Crystal record: Ti4Si3Ge (P2/m)

The starting structure is that of TiSi (Pmm2), with 1/4 of the Si replaced by Ge in one ordered arrangement.

VASP relaxed the cell in PBEsol, with PBE PAW potentials (Si, Ti_sv, Ge_d), a 500 eV cutoff, Gaussian smearing of 0.1 eV. That geometry also served for LAK (VASP). A copy was also relaxed with the machine-learned potential PET-OMat-S.

Computing times, on virtual CPUs of a shared server
Method | k-points | One run
PBEsol (VASP) | 9×11×5 | 3.9 min on 2 CPUs
LAK (VASP) | 9×11×5 | 6.2 min on 2 CPUs
PET-OMat-S | n/a | under 1 s on 1 CPU
One run is the wall time to compute the 8-atom cell from scratch, at fixed geometry with those k-points, plus any analysis of its bands, orbitals and charges, which differs between methods.

The density of states is a broadened average over interpolated bands, and can be 20% or more from the value at the Fermi level itself. The k-mesh alone can make changes of about 3% in the density of states, so its trend here is hardly resolved.

data_Ti4Si3Ge
_symmetry_space_group_name_H-M 'P2/m'
_symmetry_Int_Tables_number 10
_cell_length_a 4.284
_cell_length_b 3.614
_cell_length_c 7.537
_cell_angle_alpha 90
_cell_angle_beta 93.81
_cell_angle_gamma 90
loop_
_atom_site_label
_atom_site_fract_x
_atom_site_fract_y
_atom_site_fract_z
Si1 0 0 0
Si2 0.5 0.5 0
Si3 0.5 0.5 0.5
Ti1 0.5014 0 0.2472
Ti2 0.0023 0.5 0.2438
Ge1 0 0 0.5

Formation energy (eV/atom): PBEsol gives −0.594, PET-OMat-S gives −0.517
Bulk modulus (GPa): PET-OMat-S gives 122
Density of states within 0.4 eV of E_F (states/eV per atom): PBEsol gives 0.59, LAK gives 0.50

At 0 K, PBEsol finds no imaginary vibration at the zone centre, though PET-OMat-S finds a vibration that is very soft or unstable.